Crystal record: Ba2AgAuIn (Imm2)

Ba2AgAuIn was built from Ba2Ag2In (Immm) by making a 1 + 1 superlattice of Ag and Au (001) planes (on the ordered crystal's own axes), then rearranging the Au and Ag atoms into a pattern of space group Imm2.

Method
We optimised the atoms and lattice with plane-wave r2SCAN in VASP, keeping the symmetry. For comparison we relaxed it with PBEsol (GPAW), the machine-learned potential PET-MAD-S 1.6 and vdW-DF2 (VASP).

Computing times, on virtual CPUs of a shared AMD EPYC server
Method | k-points | One run
r2SCAN (VASP) | 9×9×9 | not given
r2SCAN (GPAW) | 9×9×9 | 9.9 min on 8 CPUs
PBEsol (GPAW) | 9×9×9 | 3.5 min on 8 CPUs
vdW-DF2 (VASP) | 9×9×9 | not given
PET-MAD-S 1.6 | n/a | under 1 s on 1 CPU
One run is the wall time to compute the 5-atom cell from scratch, at fixed geometry with those k-points, plus any analysis of its bands, orbitals and charges, which differs between methods.

vdW-DF2 is the second nonlocal van der Waals functional, made for molecules. The density of states is a broadened average over interpolated bands, and can be 20% or more from the value at the Fermi level itself.

Properties
Property | Method and value
Formation energy (eV/atom) | r2SCAN gives −0.557, PBEsol gives −0.480, PET-MAD-S 1.6 gives −0.568, vdW-DF2 gives −0.657
Volume per atom (Å³) | r2SCAN gives 31.11, PBEsol gives 29.69, PET-MAD-S 1.6 gives 31.13, vdW-DF2 gives 35.79
Bulk modulus (GPa) | PET-MAD-S 1.6 gives 35
Density of states at E_F (states/eV per atom) | r2SCAN gives 0.65, PBEsol gives 0.66, vdW-DF2 gives 0.79

It has no band gap in r2SCAN.

Stability
At 0 K, PET-MAD-S 1.6 finds no imaginary vibration in a supercell of 40 atoms.

Structure
data_Ba2AgAuIn
_symmetry_space_group_name_H-M 'Imm2'
_symmetry_Int_Tables_number 44
_cell_length_a 4.836
_cell_length_b 9.923
_cell_length_c 6.483
_cell_angle_alpha 90
_cell_angle_beta 90
_cell_angle_gamma 90
loop_
_atom_site_label
_atom_site_fract_x
_atom_site_fract_y
_atom_site_fract_z
Au1 0 0 0.2775
Ag1 0 0 0.7296
In1 0.5 0 0.0006
Ba1 0 0.298 0.999